Computed properties of CaNi3PdGa6 (Amm2)

This crystal was modelled from CaPd4Ga6 (P-6m2) by replacing 75% of the Pd by Ni in an ordered pattern.

Method
Structure relaxed by r2SCAN in our DFT code. Relaxed separately: the hybrid HSE06 (our DFT code) and the machine-learned potential PET-OMat-S.

Computing times, on virtual CPUs of a shared AMD EPYC server
Method | k-points | One run
r2SCAN (our DFT code) | 5×5×8 | 2 min on 1 CPU
r2SCAN+rVV10 (VASP) | 5×5×8 | not given
HSE06 (our DFT code) | 5×5×8 | 92 s on 8 CPUs
PET-OMat-S | n/a | under 1 s on 1 CPU
PBEsol+DMFT (w2dynamics) | 8×6×6 | not given
One run is the wall time to compute the 11-atom cell from scratch, at fixed geometry with those k-points, plus any analysis of its bands, orbitals and charges, which differs between methods. DMFT's k-points and times are for primitive cells, which can have fewer atoms, and one run covers its bands and all the iterations of its loop.

The properties listed below are for a state with no moment on Ni. HSE06 tends to make a metal's bands too wide and its moments too large, so a GGA is often nearer to measurement. The density of states is a broadened average over interpolated bands, and can be 20% or more from the value at the Fermi level itself.

Structure
Orthorhombic, Amm2 (No. 38), with a = 3.918 Å, b = 7.001 Å, c = 12.192 Å
Ca 2a (0, 0, 0.0017)
Ga 4d (0, 0.285, 0.2246), 2a (0, 0, 0.5350), 4e (1/2, 0.194, 0.4055), 2b (1/2, 0, 0.1985)
Ni 2a (0, 0, 0.3350), 4e (1/2, 0.316, 0.1043)
Pd 2b (1/2, 0, 0.7943)

Properties
Property | r2SCAN | HSE06 | PET-OMat-S
Formation energy (eV/atom) | −0.455 | −0.502 | −0.448
Volume per atom (Å³) | 15.20 | 15.34 | 15.73
Bulk modulus (GPa) | 117 | n/a | 101
Density of states within 0.4 eV of E_F (states/eV per atom) | 0.37 | 0.31 | n/a
Shear modulus (GPa) | 48 | n/a | 33
Debye temperature from elasticity (K) | 343 | n/a | 287

It has no band gap in r2SCAN. It has none in HSE06 either. Dynamical mean-field theory (PBEsol+DMFT in w2dynamics; U = 8.5 eV and J = 0.93 eV on Ni d) describes the paramagnet at 600 K. Such results depend on U and J. The paramagnet is a Fermi liquid. It has a mass enhancement of 1.1 and no large unscreened d moment.

Stability
At 0 K, PBEsol in our DFT code finds no imaginary vibration at the zone centre.